Relaxed structures: In3GaTeS3

In In3GaTeS3, a fraction x of the S atoms was replaced by Se. Every composition used one cell of 8 atoms with 3 of these sites, and the atoms and the lattice relaxed.

In3GaTeS3 (Pm), relaxed in optB88-vdW (CP2K):
{"group": "Pm", "cell": {"a": 4.707, "b": 4.061, "c": 10.925, "beta": 90.63}, "sites": [["Ga", "1b", 0.6303, 0.5, 0.3665], ["In", "1a", 0.1164, 0, 0.1284], ["In", "1a", 0.8585, 0, 0.894], ["In", "1b", 0.4676, 0.5, 0.6079], ["S", "1a", 0.9271, 0, 0.3457], ["S", "1b", 0.4564, 0.5, 0.1632], ["S", "1b", 0.5209, 0.5, 0.8508], ["Te", "1a", 0.0229, 0, 0.6435]]}

In3GaTeSeS2 (Pm), relaxed in r2SCAN (our DFT code):
{"group": "Pm", "cell": {"a": 4.97, "b": 4.046, "c": 10.728, "beta": 90.2}, "sites": [["Ga", "1b", 0.6307, 0.5, 0.3683], ["In", "1a", 0.1229, 0, 0.1302], ["In", "1a", 0.889, 0, 0.8926], ["In", "1b", 0.446, 0.5, 0.6039], ["S", "1a", 0.8906, 0, 0.3383], ["S", "1b", 0.4257, 0.5, 0.1736], ["Se", "1b", 0.5474, 0.5, 0.8516], ["Te", "1a", 0.0477, 0, 0.6416]]}

In3GaTeSeS2 (Pm), relaxed in PBEsol (our DFT code) (doubtful: it relaxed to a cell whose proportions differ from the given one's by over 8%):
{"group": "Pm", "cell": {"a": 4.586, "b": 4.025, "c": 10.787, "beta": 90.33}, "sites": [["Ga", "1b", 0.6377, 0.5, 0.3665], ["In", "1a", 0.1238, 0, 0.1298], ["In", "1a", 0.8762, 0, 0.8944], ["In", "1b", 0.4567, 0.5, 0.6026], ["S", "1a", 0.932, 0, 0.3474], ["S", "1b", 0.4646, 0.5, 0.1643], ["Se", "1b", 0.4991, 0.5, 0.8547], ["Te", "1a", 0.0098, 0, 0.6403]]}

In3GaTeSeS2 (Pm), relaxed in LDA (VASP) (doubtful: it relaxed to a cell whose proportions differ from the given one's by over 8%):
{"group": "Pm", "cell": {"a": 4.505, "b": 3.993, "c": 10.705, "beta": 90.27}, "sites": [["Ga", "1b", 0.6366, 0.5, 0.3662], ["In", "1a", 0.1229, 0, 0.1295], ["In", "1a", 0.8762, 0, 0.895], ["In", "1b", 0.4599, 0.5, 0.6023], ["S", "1a", 0.9356, 0, 0.3483], ["S", "1b", 0.4688, 0.5, 0.163], ["Se", "1b", 0.4936, 0.5, 0.8556], ["Te", "1a", 0.0064, 0, 0.6401]]}

In3GaTeSeS2 (Pm), relaxed in optB88-vdW (CP2K):
{"group": "Pm", "cell": {"a": 4.743, "b": 4.114, "c": 11.01, "beta": 90.18}, "sites": [["Ga", "1b", 0.6306, 0.5, 0.3661], ["In", "1a", 0.1222, 0, 0.1306], ["In", "1a", 0.8835, 0, 0.894], ["In", "1b", 0.4547, 0.5, 0.6034], ["S", "1a", 0.9209, 0, 0.345], ["S", "1b", 0.4555, 0.5, 0.1658], ["Se", "1b", 0.5129, 0.5, 0.8549], ["Te", "1a", 0.0197, 0, 0.6402]]}

In3GaTeSe2S (Pm), relaxed in r2SCAN (our DFT code):
{"group": "Pm", "cell": {"a": 4.934, "b": 4.096, "c": 10.885, "beta": 91.15}, "sites": [["Ga", "1b", 0.6194, 0.5, 0.3693], ["In", "1a", 0.1292, 0, 0.1253], ["In", "1a", 0.8848, 0, 0.8915], ["In", "1b", 0.4366, 0.5, 0.6036], ["S", "1b", 0.432, 0.5, 0.1712], ["Se", "1a", 0.9137, 0, 0.3442], ["Se", "1b", 0.5445, 0.5, 0.8501], ["Te", "1a", 0.0398, 0, 0.6449]]}

In3GaTeSe2S (Pm), relaxed in PBEsol (our DFT code) (doubtful: it relaxed to a cell whose proportions differ from the given one's by over 8%):
{"group": "Pm", "cell": {"a": 4.56, "b": 4.074, "c": 10.924, "beta": 91.01}, "sites": [["Ga", "1b", 0.6232, 0.5, 0.3669], ["In", "1a", 0.1306, 0, 0.1247], ["In", "1a", 0.8709, 0, 0.8932], ["In", "1b", 0.4526, 0.5, 0.6036], ["S", "1b", 0.4696, 0.5, 0.1626], ["Se", "1a", 0.9533, 0, 0.3521], ["Se", "1b", 0.496, 0.5, 0.8541], ["Te", "1a", 0.0039, 0, 0.6428]]}

In3GaTeSe2S (Pm), relaxed in optB88-vdW (CP2K):
{"group": "Pm", "cell": {"a": 4.725, "b": 4.167, "c": 11.166, "beta": 90.95}, "sites": [["Ga", "1b", 0.6137, 0.5, 0.3664], ["In", "1a", 0.129, 0, 0.1254], ["In", "1a", 0.8801, 0, 0.8925], ["In", "1b", 0.4511, 0.5, 0.6046], ["S", "1b", 0.46, 0.5, 0.1638], ["Se", "1a", 0.9401, 0, 0.3499], ["Se", "1b", 0.5117, 0.5, 0.8545], ["Te", "1a", 0.0143, 0, 0.6428]]}

In3GaTeSe3 (Pm), relaxed in r2SCAN (our DFT code):
{"group": "Pm", "cell": {"a": 4.986, "b": 4.135, "c": 10.958, "beta": 90.33}, "sites": [["Ga", "1b", 0.6256, 0.5, 0.3747], ["In", "1a", 0.1125, 0, 0.1238], ["In", "1a", 0.8782, 0, 0.8904], ["In", "1b", 0.4338, 0.5, 0.6059], ["Se", "1a", 0.9154, 0, 0.3463], ["Se", "1b", 0.4438, 0.5, 0.1653], ["Se", "1b", 0.5455, 0.5, 0.8481], ["Te", "1a", 0.0452, 0, 0.6455]]}

In3GaTeSe3 (Pm), relaxed in PBEsol (our DFT code) (doubtful: it relaxed to a cell whose proportions differ from the given one's by over 8%):
{"group": "Pm", "cell": {"a": 4.571, "b": 4.12, "c": 11.014, "beta": 90.36}, "sites": [["Ga", "1b", 0.6311, 0.5, 0.3726], ["In", "1a", 0.1097, 0, 0.1235], ["In", "1a", 0.8669, 0, 0.891], ["In", "1b", 0.4499, 0.5, 0.6062], ["Se", "1a", 0.9581, 0, 0.354], ["Se", "1b", 0.4822, 0.5, 0.1574], ["Se", "1b", 0.4954, 0.5, 0.8531], ["Te", "1a", 0.0066, 0, 0.6423]]}

In3GaTeSe3 (Pm), relaxed in LDA (VASP) (doubtful: it relaxed to a cell whose proportions differ from the given one's by over 8%):
{"group": "Pm", "cell": {"a": 4.491, "b": 4.09, "c": 10.936, "beta": 90.31}, "sites": [["Ga", "1b", 0.6291, 0.5, 0.3724], ["In", "1a", 0.1075, 0, 0.1233], ["In", "1a", 0.8679, 0, 0.8913], ["In", "1b", 0.4546, 0.5, 0.6061], ["Se", "1a", 0.961, 0, 0.3545], ["Se", "1b", 0.4851, 0.5, 0.1564], ["Se", "1b", 0.4906, 0.5, 0.854], ["Te", "1a", 0.0041, 0, 0.6419]]}

In3GaTeSe3 (Pm), relaxed in optB88-vdW (CP2K):
{"group": "Pm", "cell": {"a": 4.769, "b": 4.212, "c": 11.251, "beta": 90.34}, "sites": [["Ga", "1b", 0.6295, 0.5, 0.3738], ["In", "1a", 0.1109, 0, 0.1233], ["In", "1a", 0.872, 0, 0.8903], ["In", "1b", 0.4409, 0.5, 0.6065], ["Se", "1a", 0.9483, 0, 0.3519], ["Se", "1b", 0.4727, 0.5, 0.1594], ["Se", "1b", 0.5101, 0.5, 0.8523], ["Te", "1a", 0.0158, 0, 0.6426]]}
